Relaxed structures: LaZn

In LaZn, one Zn atom in 16 was replaced by Li or Al. All runs used one cell of 32 atoms, in which the atoms and the lattice relaxed.

Li substituting for Zn in LaZn (Pm-3m), 1 in 16, relaxed in PBE (VASP):
{"group": "Fm-3m", "cell": {"a": 15.078}, "sites": [["La", "32f", 0.1247, 0.1247, 0.3753], ["La", "32f", 0.1277, 0.1277, 0.1277], ["Li", "4a", 0, 0, 0], ["Zn", "4b", 0, 0, 0.5], ["Zn", "8c", 0.25, 0.25, 0.25], ["Zn", "24d", 0, 0.25, 0.25], ["Zn", "24e", 0, 0, 0.2457]]}

Al substituting for Zn in LaZn (Pm-3m), 1 in 16, relaxed in PBE (VASP):
{"group": "Fm-3m", "cell": {"a": 15.062}, "sites": [["Al", "4b", 0, 0, 0.5], ["La", "32f", 0.1241, 0.1241, 0.1241], ["La", "32f", 0.1253, 0.1253, 0.3747], ["Zn", "4a", 0, 0, 0], ["Zn", "8c", 0.25, 0.25, 0.25], ["Zn", "24d", 0, 0.25, 0.25], ["Zn", "24e", 0, 0, 0.2512]]}
